Relaxed structures from a DFT study of Na on Ga's site in Ga2O3 (R-3c)

They can include metastable forms and reference structures, such as a clean host or a free molecule. Learned potentials proposed many of the starting structures, and made any amorphous part.

A periodic cell (Ga31NaO48, charge -2), relaxed in r2SCAN:
80
Lattice="-4.9855 -8.6352 0 -9.971 0 0 -4.9855 -2.8784 -8.9624" pbc="T T T"
Ga -14.958 -8.633 -8.665
Ga -9.959 -8.635 -8.655
Ga -12.474 -4.326 -8.654
Ga -7.484 -4.303 -8.655
O -8.87 -9.935 -7.902
O -14.143 -4.621 -7.902
O -6.906 -2.709 -7.901
O -14.026 -10.051 -7.832
O -16.652 -8.73 -7.834
O -11.7 -8.749 -7.845
O -14.197 -7.116 -7.832
O -9.204 -7.045 -7.841
O -11.474 -5.775 -7.843
O -6.513 -5.754 -7.845
O -9.238 -4.442 -7.842
O -11.703 -2.759 -7.844
Na -4.988 -2.878 -7.087
Ga -12.476 -7.206 -7.013
Ga -7.464 -7.198 -7.013
Ga -9.977 -2.862 -7.013
Ga -17.517 -10.099 -6.446
Ga -12.412 -10.116 -6.447
Ga -9.971 -5.756 -6.434
Ga -14.947 -5.688 -6.447
O -15.736 -10.203 -5.6
O -13.213 -8.526 -5.599
O -8.232 -8.493 -5.589
O -15.927 -7.178 -5.599
O -10.95 -7.185 -5.594
O -13.212 -5.897 -5.59
O -8.245 -5.889 -5.594
O -10.723 -4.197 -5.595
O -8.475 -2.88 -5.588
O -10.78 -10.141 -5.503
O -5.773 -4.265 -5.502
O -13.366 -2.866 -5.503
Ga -14.959 -8.635 -4.801
Ga -9.978 -8.631 -4.767
Ga -12.459 -4.314 -4.767
Ga -7.481 -4.323 -4.766
Ga -4.987 -2.877 -4.309
Ga -12.471 -7.198 -4.193
Ga -7.476 -7.198 -4.192
Ga -9.971 -2.872 -4.192
O -6.496 -8.635 -3.367
O -14.204 -7.324 -3.365
O -9.221 -7.314 -3.368
O -11.7 -5.625 -3.369
O -8.997 -4.326 -3.369
O -4.004 -4.302 -3.353
O -6.711 -3.014 -3.352
O -9.217 -1.303 -3.366
O -4.244 -1.311 -3.352
O -11.503 -8.608 -3.32
O -6.737 -5.653 -3.319
O -11.676 -3.002 -3.32
Ga -9.973 -5.756 -2.529
Ga -4.974 -5.746 -2.541
Ga -7.478 -1.454 -2.541
Ga -2.508 -1.432 -2.541
Ga -9.993 -8.641 -1.953
Ga -12.46 -4.296 -1.954
Ga -7.465 -4.331 -1.954
Ga -14.958 -8.634 -1.935
O -8.265 -8.761 -1.168
O -13.428 -5.733 -1.167
O -8.226 -2.776 -1.169
O -13.219 -8.771 -1.125
O -10.741 -7.064 -1.124
O -5.739 -7.063 -1.126
O -8.458 -5.768 -1.123
O -10.719 -4.439 -1.125
O -5.734 -4.45 -1.112
O -3.253 -2.741 -1.111
O -10.959 -1.436 -1.124
O -5.974 -1.445 -1.11
Ga -12.48 -7.175 -0.285
Ga -7.489 -7.218 -0.286
Ga -9.947 -2.875 -0.286
Ga -4.987 -2.878 -0.291

A periodic cell (Ga31NaO48), relaxed in r2SCAN:
80
Lattice="-4.9855 -8.6352 0 -9.971 0 0 -4.9855 -2.8784 -8.9624" pbc="T T T"
Ga -14.939 -8.584 -8.656
Ga -9.958 -8.628 -8.666
Ga -12.327 -4.263 -8.652
Ga -7.507 -4.287 -8.672
O -8.839 -9.94 -7.95
O -16.64 -8.651 -7.875
O -9.172 -7.04 -7.863
O -9.232 -4.454 -7.851
O -11.577 -2.668 -7.94
O -7.007 -2.692 -7.906
O -14.031 -9.981 -7.813
O -11.691 -8.741 -7.83
O -14.198 -6.925 -7.827
O -11.457 -5.778 -7.845
O -6.401 -5.653 -7.825
O -13.64 -4.198 -7.172
Na -5.138 -2.764 -7.17
Ga -12.46 -7.201 -6.995
Ga -7.445 -7.151 -7.016
Ga -9.922 -2.855 -7.024
Ga -17.434 -10.037 -6.605
Ga -12.435 -10.106 -6.429
Ga -9.968 -5.777 -6.446
Ga -14.958 -5.716 -6.302
O -13.3 -3.269 -6.031
O -15.776 -10.226 -5.61
O -8.217 -8.553 -5.618
O -13.233 -8.548 -5.594
O -15.941 -7.204 -5.581
O -10.943 -7.21 -5.594
O -8.24 -5.919 -5.605
O -10.707 -4.225 -5.598
O -8.49 -2.885 -5.575
O -10.775 -10.187 -5.489
O -13.219 -5.996 -5.515
O -5.812 -4.242 -5.481
Ga -14.973 -8.671 -4.783
Ga -9.96 -8.656 -4.801
Ga -12.408 -4.442 -4.747
Ga -7.537 -4.354 -4.745
Ga -12.48 -7.257 -4.169
Ga -7.479 -7.228 -4.184
Ga -9.99 -2.888 -4.206
Ga -5.15 -2.907 -4.213
O -6.502 -8.659 -3.356
O -9.223 -7.351 -3.386
O -11.713 -5.662 -3.353
O -4.026 -4.29 -3.428
O -11.742 -3.013 -3.407
O -4.229 -1.388 -3.439
O -11.504 -8.644 -3.314
O -14.222 -7.351 -3.339
O -6.77 -5.658 -3.314
O -9.025 -4.323 -3.332
O -6.813 -3.02 -3.287
O -9.25 -1.329 -3.342
Ga -5.007 -5.753 -2.552
Ga -2.531 -1.44 -2.563
Ga -9.975 -5.79 -2.543
Ga -7.523 -1.428 -2.509
Ga -10 -8.64 -1.97
Ga -12.492 -4.305 -1.99
Ga -14.974 -8.615 -1.93
Ga -7.493 -4.305 -1.903
O -8.272 -8.77 -1.202
O -10.725 -7.049 -1.158
O -13.458 -5.723 -1.205
O -10.76 -4.46 -1.157
O -13.231 -8.783 -1.083
O -5.762 -7.06 -1.11
O -8.48 -5.73 -1.091
O -5.74 -4.439 -1.127
O -3.225 -2.742 -1.125
O -5.953 -1.465 -1.14
O -10.925 -1.425 -1.071
O -8.268 -2.707 -1.012
Ga -12.464 -7.14 -0.367
Ga -10.041 -2.948 -0.369
Ga -7.517 -7.202 -0.29
Ga -4.964 -2.891 -0.299

A periodic cell (Ga31NaO48, charge +2), relaxed in r2SCAN:
80
Lattice="-4.9855 -8.6352 0 -9.971 0 0 -4.9855 -2.8784 -8.9624" pbc="T T T"
Ga -10.055 -8.609 -8.762
Ga -12.165 -4.348 -8.716
O -14.138 -2.828 -8.666
Ga -14.884 -8.584 -8.607
Ga -7.481 -4.285 -8.643
O -8.953 -10.18 -8.003
O -9.209 -7.121 -7.858
O -11.68 -2.75 -7.871
O -6.909 -2.7 -7.884
O -14.024 -10.034 -7.793
O -16.656 -8.764 -7.804
O -11.698 -8.754 -7.828
O -14.196 -6.925 -7.824
O -11.462 -5.797 -7.816
O -6.406 -5.699 -7.808
O -9.234 -4.488 -7.844
Ga -12.459 -7.219 -6.98
Ga -7.494 -7.212 -7.016
Ga -9.918 -2.898 -6.984
Na -5.131 -3.03 -6.876
Ga -12.429 -10.128 -6.424
Ga -9.975 -5.791 -6.398
Ga -17.412 -10.178 -6.313
Ga -15.034 -5.883 -6.242
O -8.284 -8.596 -5.679
O -15.681 -10.265 -5.572
O -13.227 -8.521 -5.601
O -15.996 -7.317 -5.585
O -10.974 -7.215 -5.57
O -8.24 -5.952 -5.607
O -13.238 -5.881 -5.627
O -10.71 -4.224 -5.585
O -13.377 -2.943 -5.547
O -8.458 -2.922 -5.549
O -10.831 -10.196 -5.426
O -5.754 -4.381 -5.416
Ga -14.939 -8.699 -4.793
Ga -9.987 -8.672 -4.793
Ga -12.437 -4.35 -4.751
Ga -7.501 -4.39 -4.736
Ga -4.977 -2.924 -4.254
Ga -7.511 -7.254 -4.181
Ga -12.48 -7.216 -4.175
Ga -9.968 -2.913 -4.165
O -6.536 -8.711 -3.399
O -9.245 -7.362 -3.393
O -14.24 -7.336 -3.382
O -4.26 -1.347 -3.362
O -11.714 -5.657 -3.349
O -6.795 -5.707 -3.309
O -9 -4.319 -3.283
O -3.998 -4.333 -3.331
O -6.72 -3.113 -3.317
O -11.677 -3.028 -3.309
O -9.206 -1.315 -3.303
O -11.584 -8.612 -3.215
Ga -7.437 -1.553 -2.672
Ga -5.028 -5.753 -2.588
Ga -9.968 -5.793 -2.536
Ga -2.542 -1.484 -2.538
Ga -15.097 -8.612 -2.051
Ga -9.955 -8.662 -1.987
Ga -12.485 -4.332 -1.979
Ga -7.484 -4.335 -1.909
O -8.246 -8.79 -1.169
O -5.781 -7.051 -1.155
O -5.945 -1.48 -1.171
O -10.635 -7.083 -1.129
O -13.445 -5.751 -1.111
O -8.462 -5.726 -1.058
O -10.76 -4.514 -1.097
O -5.744 -4.428 -1.13
O -3.193 -2.765 -1.091
O -10.905 -1.425 -1.073
O -13.35 -8.537 -0.955
O -8.254 -2.594 -0.996
Ga -10.055 -2.957 -0.383
Ga -7.517 -7.233 -0.276
Ga -12.26 -6.969 -0.303
Ga -4.905 -2.917 -0.302

A periodic cell (Ga31NaO48, charge +4), relaxed in r2SCAN:
80
Lattice="-4.9855 -8.6352 0 -9.971 0 0 -4.9855 -2.8784 -8.9624" pbc="T T T"
Ga -10.047 -8.605 -8.749
Ga -12.16 -4.345 -8.722
Ga -7.498 -4.315 -8.67
Ga -14.88 -8.573 -8.625
O -14.136 -2.815 -8.636
O -8.956 -10.17 -7.984
O -9.2 -7.121 -7.86
O -11.678 -2.754 -7.862
O -6.971 -2.689 -7.889
O -14.017 -10.043 -7.775
O -16.637 -8.765 -7.812
O -11.706 -8.76 -7.82
O -14.194 -6.932 -7.828
O -11.45 -5.795 -7.819
O -6.391 -5.675 -7.793
O -9.229 -4.494 -7.849
Ga -12.458 -7.2 -6.994
Ga -7.488 -7.217 -7.02
Ga -9.932 -2.923 -6.982
Na -5.168 -3.069 -6.878
Ga -12.452 -10.083 -6.4
Ga -9.967 -5.794 -6.404
Ga -17.42 -10.182 -6.33
Ga -15.028 -5.912 -6.254
O -8.278 -8.601 -5.685
O -15.685 -10.269 -5.576
O -13.237 -8.504 -5.597
O -16.002 -7.325 -5.585
O -10.977 -7.218 -5.578
O -8.236 -5.955 -5.603
O -13.238 -5.879 -5.633
O -10.705 -4.227 -5.582
O -8.453 -2.917 -5.574
O -13.396 -2.943 -5.534
O -10.839 -10.208 -5.428
O -5.757 -4.414 -5.371
Ga -14.948 -8.703 -4.787
Ga -9.974 -8.67 -4.799
Ga -12.432 -4.355 -4.752
Ga -7.535 -4.383 -4.73
Ga -7.507 -7.261 -4.192
Ga -12.483 -7.226 -4.167
Ga -9.972 -2.91 -4.161
Ga -4.979 -2.93 -4.217
O -6.531 -8.712 -3.392
O -9.239 -7.364 -3.396
O -14.236 -7.343 -3.376
O -11.711 -5.659 -3.363
O -4.261 -1.343 -3.373
O -6.766 -5.719 -3.302
O -8.988 -4.319 -3.291
O -3.983 -4.334 -3.328
O -6.724 -3.114 -3.319
O -11.678 -3.027 -3.312
O -9.205 -1.322 -3.309
O -11.566 -8.623 -3.238
Ga -7.439 -1.549 -2.669
Ga -4.995 -5.758 -2.578
Ga -2.545 -1.483 -2.551
Ga -9.966 -5.79 -2.545
Ga -15.086 -8.618 -2.054
Ga -9.962 -8.654 -1.984
Ga -12.475 -4.325 -1.968
Ga -7.483 -4.313 -1.895
O -8.248 -8.785 -1.175
O -5.944 -1.477 -1.177
O -10.639 -7.071 -1.133
O -5.786 -7.052 -1.148
O -13.445 -5.742 -1.115
O -8.457 -5.724 -1.067
O -10.749 -4.5 -1.104
O -5.738 -4.437 -1.125
O -3.194 -2.755 -1.101
O -10.909 -1.41 -1.059
O -8.246 -2.589 -0.993
O -13.379 -8.529 -0.927
Ga -10.043 -2.944 -0.381
Ga -7.517 -7.219 -0.324
Ga -12.269 -6.97 -0.297
Ga -4.902 -2.919 -0.306

A periodic cell (Ga31NaO48, charge -1, atomic moments summing to 0.9 μB), relaxed in r2SCAN:
80
Lattice="-4.9855 -8.6352 0 -9.971 0 0 -4.9855 -2.8784 -8.9624" pbc="T T T"
Ga -14.96 -8.634 -8.687
Ga -9.969 -8.616 -8.667
Ga -12.438 -4.329 -8.677
Ga -7.496 -4.313 -8.66
O -8.854 -9.916 -7.899
O -14.123 -4.65 -7.898
O -6.92 -2.714 -7.894
O -14.018 -10.043 -7.828
O -11.702 -8.751 -7.843
O -16.658 -8.731 -7.832
O -14.201 -7.091 -7.826
O -9.205 -7.044 -7.842
O -11.476 -5.777 -7.845
O -6.502 -5.753 -7.844
O -9.243 -4.443 -7.843
O -11.706 -2.753 -7.846
Na -4.985 -2.878 -7.098
Ga -12.463 -7.204 -7.001
Ga -7.473 -7.191 -7.006
Ga -9.976 -2.866 -7.007
Ga -17.494 -10.102 -6.419
Ga -12.419 -10.107 -6.431
Ga -9.972 -5.753 -6.429
Ga -14.972 -5.707 -6.409
O -15.727 -10.203 -5.599
O -13.218 -8.518 -5.601
O -8.233 -8.497 -5.594
O -15.935 -7.19 -5.596
O -10.952 -7.184 -5.591
O -13.22 -5.894 -5.596
O -8.243 -5.889 -5.593
O -10.725 -4.195 -5.594
O -8.476 -2.878 -5.589
O -10.776 -10.141 -5.51
O -5.777 -4.259 -5.505
O -13.371 -2.873 -5.513
Ga -14.958 -8.638 -4.791
Ga -9.976 -8.629 -4.764
Ga -12.458 -4.317 -4.763
Ga -7.488 -4.32 -4.763
Ga -4.987 -2.876 -4.297
Ga -12.472 -7.197 -4.188
Ga -7.477 -7.199 -4.187
Ga -9.972 -2.872 -4.19
O -6.496 -8.636 -3.364
O -14.205 -7.324 -3.362
O -9.22 -7.316 -3.368
O -11.703 -5.625 -3.367
O -8.996 -4.323 -3.365
O -4.004 -4.302 -3.355
O -6.713 -3.014 -3.354
O -9.217 -1.303 -3.363
O -4.242 -1.313 -3.355
O -11.503 -8.607 -3.32
O -6.736 -5.656 -3.316
O -11.676 -3.002 -3.319
Ga -7.476 -1.453 -2.55
Ga -9.972 -5.757 -2.543
Ga -4.975 -5.744 -2.546
Ga -2.508 -1.433 -2.544
Ga -9.986 -8.642 -1.959
Ga -12.465 -4.299 -1.959
Ga -7.465 -4.328 -1.956
Ga -14.958 -8.634 -1.946
O -8.262 -8.761 -1.163
O -13.431 -5.738 -1.162
O -8.232 -2.773 -1.162
O -13.226 -8.777 -1.115
O -10.734 -7.064 -1.125
O -5.732 -7.069 -1.11
O -8.461 -5.762 -1.119
O -10.724 -4.449 -1.126
O -5.735 -4.449 -1.115
O -3.249 -2.743 -1.111
O -10.958 -1.427 -1.115
O -5.97 -1.447 -1.118
Ga -12.469 -7.185 -0.31
Ga -7.488 -7.211 -0.297
Ga -9.971 -2.878 -0.323
Ga -4.983 -2.878 -0.296

A periodic cell (Ga31NaO48, charge +1, atomic moments summing to 0.9 μB), relaxed in r2SCAN:
80
Lattice="-4.9855 -8.6352 0 -9.971 0 0 -4.9855 -2.8784 -8.9624" pbc="T T T"
Ga -14.921 -8.579 -8.695
Ga -9.945 -8.612 -8.665
Ga -12.317 -4.266 -8.651
Ga -7.532 -4.347 -8.715
O -8.801 -9.912 -7.955
O -16.585 -8.674 -7.853
O -9.154 -7.04 -7.863
O -9.221 -4.466 -7.851
O -11.561 -2.672 -7.933
O -7.141 -2.661 -7.901
O -14.003 -10.046 -7.802
O -11.696 -8.767 -7.831
O -14.196 -6.945 -7.829
O -11.442 -5.783 -7.846
O -6.403 -5.649 -7.82
O -13.648 -4.186 -7.187
Na -5.175 -2.754 -7.247
Ga -12.454 -7.196 -7.002
Ga -7.431 -7.165 -7.001
Ga -9.941 -2.914 -6.981
Ga -17.418 -10.053 -6.599
Ga -9.96 -5.802 -6.443
Ga -12.435 -10.057 -6.337
Ga -14.954 -5.723 -6.297
O -13.309 -3.268 -6.041
O -15.755 -10.233 -5.607
O -8.202 -8.565 -5.618
O -13.254 -8.533 -5.587
O -15.937 -7.202 -5.572
O -10.942 -7.23 -5.602
O -8.232 -5.931 -5.604
O -10.696 -4.244 -5.59
O -8.481 -2.884 -5.574
O -10.764 -10.199 -5.499
O -13.212 -6.004 -5.522
O -5.821 -4.237 -5.494
Ga -14.985 -8.671 -4.764
Ga -9.942 -8.661 -4.804
Ga -12.409 -4.44 -4.755
Ga -7.539 -4.367 -4.742
Ga -12.477 -7.257 -4.168
Ga -7.471 -7.23 -4.179
Ga -9.983 -2.893 -4.191
Ga -5.141 -2.916 -4.226
O -9.216 -7.357 -3.383
O -11.713 -5.654 -3.368
O -4.014 -4.293 -3.44
O -11.731 -3.011 -3.398
O -4.236 -1.389 -3.448
O -6.498 -8.664 -3.343
O -11.5 -8.647 -3.312
O -14.217 -7.356 -3.333
O -6.755 -5.667 -3.301
O -9.013 -4.334 -3.334
O -6.801 -3.022 -3.294
O -9.243 -1.335 -3.334
Ga -9.982 -5.792 -2.565
Ga -4.982 -5.749 -2.561
Ga -2.545 -1.443 -2.587
Ga -7.513 -1.434 -2.503
Ga -9.999 -8.641 -1.974
Ga -12.48 -4.306 -2
Ga -14.951 -8.633 -1.941
Ga -7.481 -4.294 -1.918
O -8.259 -8.767 -1.202
O -10.713 -7.042 -1.157
O -13.446 -5.719 -1.215
O -10.746 -4.455 -1.157
O -13.219 -8.788 -1.076
O -5.725 -7.089 -1.079
O -8.476 -5.726 -1.094
O -5.733 -4.458 -1.123
O -3.23 -2.744 -1.144
O -5.947 -1.465 -1.133
O -8.261 -2.714 -1.01
O -10.915 -1.399 -1.018
Ga -7.478 -7.168 -0.383
Ga -12.46 -7.148 -0.38
Ga -10.028 -2.945 -0.357
Ga -4.967 -2.902 -0.303

A periodic cell (Ga31NaO48, charge +3, atomic moments summing to 0.9 μB), relaxed in r2SCAN:
80
Lattice="-4.9855 -8.6352 0 -9.971 0 0 -4.9855 -2.8784 -8.9624" pbc="T T T"
Ga -10.05 -8.603 -8.753
Ga -7.518 -4.357 -8.705
Ga -12.154 -4.35 -8.718
Ga -14.867 -8.581 -8.634
O -14.137 -2.801 -8.634
O -8.946 -10.159 -7.986
O -9.197 -7.123 -7.858
O -9.225 -4.5 -7.851
O -11.67 -2.76 -7.853
O -7.025 -2.689 -7.893
O -13.968 -10.1 -7.791
O -16.611 -8.766 -7.808
O -11.71 -8.777 -7.825
O -14.197 -6.947 -7.822
O -11.449 -5.8 -7.811
O -6.4 -5.682 -7.807
Ga -12.456 -7.209 -6.986
Ga -7.485 -7.225 -7.009
Ga -9.929 -2.943 -6.962
Na -5.171 -3.036 -6.883
Ga -9.971 -5.806 -6.396
Ga -17.416 -10.196 -6.307
Ga -12.443 -10.057 -6.339
Ga -15.031 -5.888 -6.242
O -8.269 -8.604 -5.684
O -15.673 -10.268 -5.578
O -13.248 -8.497 -5.592
O -15.999 -7.314 -5.58
O -10.978 -7.227 -5.571
O -8.238 -5.959 -5.605
O -13.237 -5.881 -5.638
O -10.7 -4.233 -5.577
O -8.443 -2.913 -5.564
O -13.392 -2.947 -5.542
O -10.825 -10.198 -5.432
O -5.762 -4.38 -5.417
Ga -14.954 -8.696 -4.784
Ga -9.969 -8.669 -4.8
Ga -12.443 -4.356 -4.762
Ga -7.508 -4.392 -4.734
Ga -12.478 -7.216 -4.166
Ga -7.507 -7.245 -4.179
Ga -9.972 -2.914 -4.159
Ga -4.974 -2.926 -4.248
O -6.534 -8.707 -3.391
O -9.243 -7.359 -3.392
O -14.239 -7.341 -3.374
O -11.716 -5.651 -3.36
O -4.27 -1.337 -3.367
O -6.787 -5.707 -3.297
O -8.992 -4.321 -3.295
O -3.995 -4.333 -3.335
O -6.72 -3.108 -3.316
O -11.676 -3.022 -3.306
O -9.21 -1.319 -3.303
O -11.587 -8.61 -3.21
Ga -7.439 -1.547 -2.674
Ga -9.977 -5.787 -2.552
Ga -5.013 -5.753 -2.592
Ga -2.555 -1.483 -2.567
Ga -15.087 -8.619 -2.054
Ga -9.962 -8.66 -1.992
Ga -12.48 -4.334 -1.988
Ga -7.48 -4.316 -1.92
O -8.24 -8.784 -1.174
O -5.936 -1.482 -1.168
O -10.629 -7.074 -1.124
O -5.769 -7.061 -1.141
O -13.442 -5.741 -1.111
O -8.465 -5.712 -1.066
O -10.75 -4.502 -1.108
O -5.75 -4.442 -1.121
O -3.209 -2.764 -1.115
O -8.251 -2.586 -0.985
O -10.91 -1.404 -1.034
O -13.375 -8.529 -0.916
Ga -7.502 -7.193 -0.374
Ga -10.044 -2.953 -0.374
Ga -12.264 -6.961 -0.294
Ga -4.912 -2.932 -0.303

A periodic cell (Ga75NaO114, charge -2), relaxed in r2SCAN:
190
Lattice="7.4783 10.0743 4.4812 12.4638 -1.4392 -4.4812 -4.9855 11.5135 -4.4812" pbc="T T T"
O 8.293 8.314 -7.895
O 5.546 10.249 -7.896
O 8.594 11.66 -7.896
Na 7.477 10.074 -7.091
Ga 7.486 7.263 -6.438
Ga 5.039 11.472 -6.438
Ga 9.907 11.487 -6.437
O 9.221 4.432 -5.594
O 11.488 5.747 -5.603
O 6.498 5.768 -5.607
O 4.214 7.06 -5.592
O 9.228 7.051 -5.591
O 1.725 8.764 -5.603
O 11.719 8.755 -5.592
O 3.985 10.07 -5.591
O 1.719 11.385 -5.594
O 11.696 11.379 -5.607
O 4.238 13.075 -5.607
O 9.22 13.101 -5.591
O 6.499 14.407 -5.592
O 11.492 14.405 -5.594
O 9.22 15.711 -5.603
O 6.695 8.689 -5.492
O 9.068 10.09 -5.492
O 6.668 11.444 -5.492
Ga 7.477 4.333 -4.789
Ga 12.465 4.315 -4.773
Ga -0.004 8.634 -4.774
Ga 4.983 8.628 -4.762
Ga 9.976 8.637 -4.762
Ga 2.506 12.945 -4.789
Ga 12.45 12.944 -4.789
Ga 7.473 12.957 -4.762
Ga 9.971 17.273 -4.774
Ga 7.477 10.074 -4.302
Ga 12.475 1.437 -4.17
Ga 4.99 5.758 -4.193
Ga 9.968 5.759 -4.191
Ga -2.501 10.065 -4.17
Ga 2.494 10.075 -4.191
Ga 12.459 10.078 -4.193
Ga 4.983 14.387 -4.193
Ga 9.97 14.389 -4.191
Ga 12.459 18.721 -4.17
O 10.734 1.325 -3.361
O 8.231 3.023 -3.364
O 13.226 3.035 -3.364
O 5.965 4.315 -3.367
O 10.947 4.32 -3.359
O 3.248 5.627 -3.365
O 8.229 5.635 -3.361
O 13.221 5.638 -3.363
O 0.764 7.319 -3.363
O 10.731 7.319 -3.356
O -1.493 8.615 -3.364
O 3.464 8.635 -3.356
O 13.444 8.635 -3.365
O 0.759 9.946 -3.359
O -1.728 11.628 -3.361
O 3.257 11.643 -3.361
O 13.221 11.644 -3.366
O 0.994 12.947 -3.365
O 10.946 12.945 -3.361
O 3.247 14.264 -3.366
O 8.238 14.27 -3.356
O 13.208 14.253 -3.364
O 5.741 15.961 -3.365
O 10.726 15.956 -3.359
O 8.448 17.266 -3.364
O 13.426 17.269 -3.361
O 10.699 18.573 -3.364
O 8.391 0.048 -3.347
O 5.717 7.299 -3.314
O 8.465 8.644 -3.338
O 5.745 9.934 -3.338
O 10.761 9.938 -3.314
O 8.222 11.645 -3.338
O 5.954 12.986 -3.314
O -1.662 14.296 -3.347
O 15.703 15.879 -3.347
Ga 4.981 2.883 -2.533
Ga 9.97 2.868 -2.534
Ga 14.967 2.863 -2.539
Ga -2.513 7.194 -2.539
Ga 2.496 7.197 -2.534
Ga 7.475 7.214 -2.546
Ga 12.461 7.199 -2.534
Ga -0.01 11.519 -2.533
Ga 5.002 11.507 -2.546
Ga 9.956 11.502 -2.546
Ga 14.954 11.508 -2.533
Ga 2.498 15.833 -2.533
Ga 7.476 15.828 -2.534
Ga 12.472 15.837 -2.534
Ga 9.978 20.166 -2.539
Ga 2.501 4.329 -1.958
Ga 7.479 4.325 -1.955
Ga 12.469 4.316 -1.95
Ga -0.005 8.63 -1.95
Ga 14.941 8.636 -1.958
Ga 2.498 12.948 -1.955
Ga 12.456 12.95 -1.955
Ga 4.991 17.256 -1.958
Ga 9.968 17.276 -1.95
Ga 4.974 0.003 -1.942
Ga 4.992 8.641 -1.946
Ga 9.962 8.638 -1.946
Ga 7.479 12.944 -1.946
Ga 17.451 12.942 -1.942
Ga 0.007 17.278 -1.942
O 1.525 2.906 -1.167
O 16.662 8.503 -1.167
O 4.245 18.813 -1.167
O 4.226 1.576 -1.119
O 6.504 2.879 -1.123
O -0.755 4.191 -1.119
O 4.241 4.202 -1.133
O 9.212 4.19 -1.123
O 1.739 5.893 -1.123
O 6.726 5.887 -1.116
O 11.709 5.883 -1.125
O 16.689 5.886 -1.119
O 4.002 7.202 -1.115
O 8.992 7.194 -1.116
O 13.968 7.195 -1.123
O 1.732 8.505 -1.125
O 6.722 8.504 -1.106
O 11.703 8.501 -1.115
O 4.226 10.203 -1.116
O 9.215 10.205 -1.106
O 14.182 10.207 -1.133
O 1.514 11.514 -1.123
O 6.495 11.513 -1.106
O 11.48 11.517 -1.116
O 16.463 11.507 -1.119
O 4.226 12.818 -1.116
O 9.215 12.826 -1.116
O 14.196 12.829 -1.124
O 1.733 14.515 -1.124
O 6.727 14.52 -1.115
O 11.706 14.518 -1.123
O 4.01 15.814 -1.133
O 8.991 15.834 -1.125
O 1.744 17.139 -1.119
O 6.726 17.135 -1.123
O 6.498 20.145 -1.119
Ga 2.486 1.468 -0.281
Ga 4.989 5.764 -0.293
Ga 9.973 5.757 -0.3
Ga 2.491 10.072 -0.3
Ga 7.478 10.074 -0.285
Ga 12.454 10.074 -0.293
Ga 17.427 10.054 -0.281
Ga 4.989 14.384 -0.293
Ga 9.969 14.394 -0.3
Ga 2.52 18.701 -0.281
Ga 5.01 2.885 0.295
Ga 2.494 7.194 0.294
Ga 7.48 7.197 0.296
Ga 12.464 7.199 0.294
Ga 4.984 11.511 0.296
Ga 9.968 11.515 0.296
Ga 14.938 11.532 0.296
Ga 2.485 15.807 0.295
Ga 7.474 15.83 0.294
O 5.758 4.459 1.117
O 8.459 5.749 1.108
O 3.478 5.758 1.121
O 5.74 7.073 1.124
O 10.732 7.066 1.109
O 3.245 8.76 1.109
O 8.231 8.764 1.123
O 13.216 8.769 1.121
O 5.966 10.077 1.123
O 10.945 10.071 1.123
O 3.241 11.386 1.109
O 8.235 11.382 1.123
O 13.2 11.392 1.117
O 5.747 13.079 1.123
O 10.732 13.087 1.108
O 3.475 14.371 1.117
O 8.456 14.397 1.108
O 5.739 15.697 1.121
Ga 4.981 8.645 1.957
Ga 9.964 8.627 1.957
Ga 7.488 12.951 1.957
Ga 7.477 10.074 2.564
O 6.49 8.631 3.361
O 9.221 9.941 3.361
O 6.721 11.65 3.361
